Relaxed structures: Pb2ZrSnO6

In Pb2ZrSnO6, every Pb atom was replaced by Ca, Ge, Sr or Ba. Each began in the structure of Pb2ZrSnO6, and the atoms and the lattice relaxed within its symmetry.

Pb2ZrSnO6 (R3m), unstable to distortion according to a learned potential, relaxed in PBEsol (VASP):
{"group": "R3m", "cell": {"a": 5.819, "c": 14.477}, "sites": [["O", "9b", 0.0147, 0.5074, 0.754], ["O", "9b", 0.0161, 0.508, 0.2525], ["Pb", "3a", 0, 0, 0.2147], ["Pb", "3a", 0, 0, 0.7171], ["Sn", "3a", 0, 0, 0.4915], ["Zr", "3a", 0, 0, 0.9894]]}

Pb2ZrSnO6 (R3m), unstable to distortion according to a learned potential, relaxed in revTPSS (VASP):
{"group": "R3m", "cell": {"a": 5.855, "c": 14.529}, "sites": [["O", "9b", 0.0148, 0.5074, 0.7535], ["O", "9b", 0.0156, 0.5078, 0.252], ["Pb", "3a", 0, 0, 0.2162], ["Pb", "3a", 0, 0, 0.7188], ["Sn", "3a", 0, 0, 0.4916], ["Zr", "3a", 0, 0, 0.9892]]}

Ge2ZrSnO6 (R3m), relaxed in revTPSS (VASP):
{"group": "R3m", "cell": {"a": 5.779, "c": 14.542}, "sites": [["Ge", "3a", 0, 0, 0.1875], ["Ge", "3a", 0, 0, 0.6885], ["O", "9b", 0.0338, 0.5169, 0.7635], ["O", "9b", 0.0355, 0.5177, 0.2632], ["Sn", "3a", 0, 0, 0.4896], ["Zr", "3a", 0, 0, 0.9865]]}

Sr2ZrSnO6 (Fm-3m), unstable to distortion according to a learned potential, relaxed in PBEsol (VASP):
{"group": "Fm-3m", "cell": {"a": 8.193}, "sites": [["O", "24e", 0, 0, 0.2511], ["Sn", "4b", 0, 0, 0.5], ["Sr", "8c", 0.25, 0.25, 0.25], ["Zr", "4a", 0, 0, 0]]}

Ca2ZrSnO6 (R3m), held on the lattice of Pb2ZrSnO6, relaxed in PBEsol (VASP):
{"group": "R3m", "cell": {"a": 5.819, "c": 14.476}, "sites": [["Ca", "3a", 0, 0, 0.2889], ["Ca", "3a", 0, 0, 0.7899], ["O", "9b", 0.1739, 0.3478, 0.5782], ["O", "9b", 0.1745, 0.349, 0.0795], ["Sn", "3a", 0, 0, 0.507], ["Zr", "3a", 0, 0, 0.0087]]}
